Relaxed structures: CdCO3

In CdCO3, every C atom was replaced by Se or Pb. Each began in the structure of CdCO3, and the atoms and the lattice relaxed within its symmetry.

CdCO3 (R-3c), relaxed in LDA (CP2K):
{"group": "R-3c", "cell": {"a": 4.934, "c": 15.845}, "sites": [["C", "6a", 0, 0, 0.25], ["Cd", "6b", 0, 0, 0], ["O", "18e", 0, 0.2607, 0.25]]}

CdSeO3 (R-3c), unstable to distortion according to a learned potential, relaxed in r2SCAN (VASP):
{"group": "R-3c", "cell": {"a": 5.597, "c": 16.04}, "sites": [["Cd", "6b", 0, 0, 0], ["O", "18e", 0, 0.3236, 0.75], ["Se", "6a", 0, 0, 0.25]]}

CdSeO3 (R-3c), unstable to distortion according to a learned potential, relaxed in PBEsol (VASP):
{"group": "R-3c", "cell": {"a": 5.594, "c": 15.868}, "sites": [["Cd", "6b", 0, 0, 0], ["O", "18e", 0, 0.3261, 0.75], ["Se", "6a", 0, 0, 0.25]]}

CdSeO3 (R-3c), unstable to distortion according to a learned potential, relaxed in LDA (CP2K):
{"group": "R-3c", "cell": {"a": 5.575, "c": 15.52}, "sites": [["Cd", "6b", 0, 0, 0], ["O", "18e", 0, 0.3281, 0.75], ["Se", "6a", 0, 0, 0.25]]}

CdPbO3 (R-3c), unstable to distortion according to a learned potential, relaxed in PBEsol (VASP):
{"group": "R-3c", "cell": {"a": 5.891, "c": 14.294}, "sites": [["Cd", "6b", 0, 0, 0], ["O", "18e", 0, 0.3503, 0.75], ["Pb", "6a", 0, 0, 0.25]]}

CdPbO3 (R-3c), unstable to distortion according to a learned potential, relaxed in LDA (CP2K):
{"group": "R-3c", "cell": {"a": 5.814, "c": 14.245}, "sites": [["Cd", "6b", 0, 0, 0], ["O", "18e", 0, 0.3461, 0.75], ["Pb", "6a", 0, 0, 0.25]]}
